Relaxed structures: WRuO4

In strained WRuO4, one O atom in 16 (next to 2 Ru and 1 W) was replaced by N or F. All runs used one cell of 24 atoms, in which the atoms and the lattice normal to the strained plane relaxed.

WRuO4 (Cmmm), under -2% of biaxial strain in the (010) plane ({110} on the underlying tetragonal axes), relaxed in PBE (VASP):
{"group": "Cmmm", "cell": {"a": 6.681, "b": 6.961, "c": 2.774}, "sites": [["O", "4h", 0.2149, 0, 0.5], ["O", "4i", 0, 0.291, 0], ["Ru", "2a", 0, 0, 0], ["W", "2c", 0, 0.5, 0.5]]}

N substituting for O (next to 2 Ru and 1 W) in WRuO4 (Cmmm), under -2% of biaxial strain in the (010) plane ({110} on the underlying tetragonal axes), 1 in 16, relaxed in PBE (VASP):
{"group": "Imm2", "cell": {"a": 6.961, "b": 11.095, "c": 6.681}, "sites": [["N", "2a", 0, 0, 0.2086], ["O", "2a", 0, 0, 0.7866], ["O", "2b", 0, 0.5, 0.2136], ["O", "2b", 0, 0.5, 0.7862], ["O", "4d", 0, 0.2501, 0.2152], ["O", "4d", 0, 0.2529, 0.7824], ["O", "8e", 0.2073, 0.3757, 0.4979], ["O", "8e", 0.2105, 0.1253, 0.4999], ["Ru", "4d", 0, 0.1203, 0.0075], ["Ru", "4d", 0, 0.3737, 0.0005], ["W", "2a", 0, 0, 0.4989], ["W", "2b", 0, 0.5, 0.4988], ["W", "4d", 0, 0.2474, 0.5023]]}

F substituting for O (next to 2 Ru and 1 W) in WRuO4 (Cmmm), under -2% of biaxial strain in the (010) plane ({110} on the underlying tetragonal axes), 1 in 16, relaxed in PBE (VASP):
{"group": "Imm2", "cell": {"a": 6.969, "b": 11.095, "c": 6.681}, "sites": [["F", "2a", 0, 0, 0.2176], ["O", "2a", 0, 0, 0.7995], ["O", "2b", 0, 0.5, 0.2148], ["O", "2b", 0, 0.5, 0.7799], ["O", "4d", 0, 0.2524, 0.7835], ["O", "4d", 0, 0.254, 0.2149], ["O", "8e", 0.2062, 0.1224, 0.4978], ["O", "8e", 0.2113, 0.3737, 0.4987], ["Ru", "4d", 0, 0.1332, 0.997], ["Ru", "4d", 0, 0.3789, 0.9965], ["W", "2a", 0, 0, 0.526], ["W", "2b", 0, 0.5, 0.4975], ["W", "4d", 0, 0.2528, 0.4975]]}
